Relaxed structures: Nb5Se4

Films of Nb5Se4 with (101) faces were cut to different thicknesses. Each has the bulk's composition, and bare surfaces. The in-plane lattice was held at the bulk's, and all atoms relaxed.

The (101) surface of Nb5Se4 (I4/m), 6.4 Å film, relaxed in r2SCAN:
18
Lattice="7.2376 -0.0024 0 -0.4097 7.226 0 0 0 18.6231" pbc="T T F"
Se 5.154 2.947 6.666
Nb 6.118 5.461 6.985
Nb 1.174 7.091 7.073
Se 3.773 6.56 7.208
Nb 6.396 0.849 7.684
Se 1.415 2.371 7.741
Nb 3.776 1.542 8.738
Nb 6.445 3.307 9.028
Se 0.554 5.555 8.967
Nb 5.176 6.225 9.595
Se 3.829 3.979 9.656
Nb 1.017 0.766 9.885
Nb 5.635 1.457 10.939
Se 2.969 7.163 10.882
Se 0.611 2.974 11.415
Nb 3.21 2.443 11.55
Nb 5.503 4.071 11.638
Se 6.467 6.584 11.957

The (101) surface of Nb5Se4 (I4/m), 6.4 Å film, relaxed in PBEsol:
18
Lattice="7.1751 0 0 -0.4037 7.1637 0 0 0 18.6231" pbc="T T F"
Se 5.1 2.9 6.7
Nb 6.076 5.401 6.994
Nb 1.188 7.044 7.082
Se 3.749 6.469 7.253
Nb 6.36 0.825 7.69
Se 1.405 2.361 7.778
Nb 3.751 1.518 8.715
Nb 6.398 3.29 9.016
Se 0.552 5.523 8.969
Nb 5.126 6.163 9.607
Se 3.797 3.93 9.654
Nb 1.002 0.772 9.908
Se 2.944 7.092 10.846
Nb 5.568 1.465 10.933
Se 0.6 2.984 11.37
Nb 3.161 2.41 11.541
Nb 5.448 4.052 11.629
Se 6.424 6.554 11.923

The (101) surface of Nb5Se4 (I4/m), 9.7 Å film, relaxed in r2SCAN:
27
Lattice="7.2376 -0.0024 0 -0.4097 7.226 0 0 0 21.8407" pbc="T T F"
Se 5.141 2.941 6.656
Nb 6.171 5.439 6.887
Nb 1.267 7.106 7.006
Se 3.835 6.453 7.245
Nb 6.43 0.824 7.631
Se 1.45 2.37 7.654
Nb 3.826 1.494 8.59
Nb 6.477 3.368 8.929
Se 0.582 5.567 8.852
Nb 5.219 6.181 9.636
Nb 0.991 0.8 9.817
Se 4.074 3.754 9.954
Se 2.938 7.181 10.668
Nb 5.608 1.538 10.92
Se 0.631 3.123 11.172
Se 6.733 6.547 11.887
Nb 2.988 2.278 12.023
Nb 5.587 4.12 12.204
Nb 4.33 6.934 12.912
Se 2.987 4.737 12.989
Nb 0.152 1.584 13.251
Se 2.529 0.708 14.187
Nb 4.786 2.251 14.21
Se 6.971 3.849 14.596
Nb 2.302 3.198 14.834
Nb 4.636 4.863 14.953
Se 6.075 0.135 15.185

The (101) surface of Nb5Se4 (I4/m), 9.7 Å film, relaxed in PBEsol:
27
Lattice="7.1751 0 0 -0.4037 7.1637 0 0 0 21.8407" pbc="T T F"
Se 5.088 2.918 6.715
Nb 6.121 5.404 6.926
Nb 1.256 7.065 7.047
Se 3.798 6.385 7.333
Nb 6.377 0.82 7.67
Se 1.43 2.368 7.722
Nb 3.785 1.499 8.632
Se 0.57 5.536 8.885
Nb 6.417 3.351 8.962
Nb 5.162 6.114 9.676
Nb 0.984 0.804 9.871
Se 4.022 3.736 9.962
Se 2.908 7.094 10.672
Nb 5.56 1.527 10.92
Se 0.634 3.122 11.169
Se 6.695 6.481 11.878
Nb 2.961 2.249 11.97
Nb 5.554 4.103 12.165
Nb 4.3 6.865 12.879
Se 2.971 4.68 12.955
Nb 0.16 1.554 13.209
Se 2.516 0.685 14.118
Nb 4.744 2.233 14.171
Se 6.918 3.832 14.507
Nb 2.286 3.152 14.793
Nb 4.596 4.813 14.915
Se 6.032 0.135 15.126

The (101) surface of Nb5Se4 (I4/m), 12.9 Å film, relaxed in r2SCAN:
36
Lattice="7.2376 -0.0024 0 -0.4097 7.226 0 0 0 25.0583" pbc="T T F"
Se 5.151 2.933 6.637
Nb 6.21 5.416 6.884
Nb 1.29 7.07 6.982
Se 3.869 6.47 7.192
Nb 6.455 0.837 7.585
Se 1.493 2.347 7.598
Nb 3.864 1.492 8.637
Se 0.648 5.52 8.834
Nb 6.518 3.318 8.929
Nb 5.258 6.157 9.522
Nb 1.078 0.767 9.737
Se 4.078 3.824 9.854
Se 2.988 7.052 10.69
Nb 5.643 1.489 10.861
Se 0.731 3.039 11.141
Nb 3.14 2.256 11.775
Se 6.667 6.546 11.809
Nb 5.686 4.065 12.008
Nb 4.305 7.006 13.05
Se 3.325 4.526 13.249
Nb 0.024 1.592 13.284
Se 2.433 0.81 13.917
Nb 4.758 2.357 14.197
Se 7.003 4.019 14.369
Se 6.323 0.022 15.204
Nb 2.086 3.081 15.321
Nb 4.733 4.914 15.536
Nb 3.883 0.528 16.13
Se 2.107 5.555 16.224
Nb 6.537 2.353 16.421
Se 1.671 1.501 17.461
Nb 3.946 3.009 17.473
Se 6.123 4.602 17.867
Nb 1.464 4.004 18.076
Nb 3.781 5.656 18.174
Se 5.25 0.912 18.421

The (101) surface of Nb5Se4 (I4/m), 12.9 Å film, relaxed in PBEsol:
36
Lattice="7.1751 0 0 -0.4037 7.1637 0 0 0 25.0583" pbc="T T F"
Se 5.063 2.923 6.732
Nb 6.133 5.397 6.949
Nb 1.261 7.06 7.044
Se 3.806 6.406 7.32
Nb 6.379 0.842 7.653
Se 1.445 2.365 7.709
Nb 3.794 1.503 8.683
Se 0.613 5.516 8.884
Nb 6.432 3.328 8.979
Nb 5.174 6.11 9.615
Nb 1.027 0.791 9.836
Se 4.013 3.796 9.923
Se 2.934 7.008 10.721
Nb 5.573 1.501 10.902
Se 0.695 3.082 11.158
Nb 3.04 2.248 11.818
Se 6.639 6.505 11.831
Nb 5.625 4.096 12.05
Nb 4.284 6.884 13.009
Nb 0.098 1.569 13.24
Se 3.27 4.475 13.227
Se 2.442 0.734 13.901
Nb 4.74 2.315 14.156
Se -0.2 3.972 14.337
Se 6.299 0.02 15.135
Nb 2.111 3.025 15.222
Nb 4.736 4.869 15.444
Nb 3.881 0.488 16.08
Se 2.121 5.464 16.174
Nb 6.519 2.313 16.375
Se 1.692 1.452 17.349
Nb 3.934 2.975 17.405
Se 6.103 4.574 17.738
Nb 1.473 3.92 18.014
Nb 3.776 5.583 18.109
Se 5.25 0.893 18.327
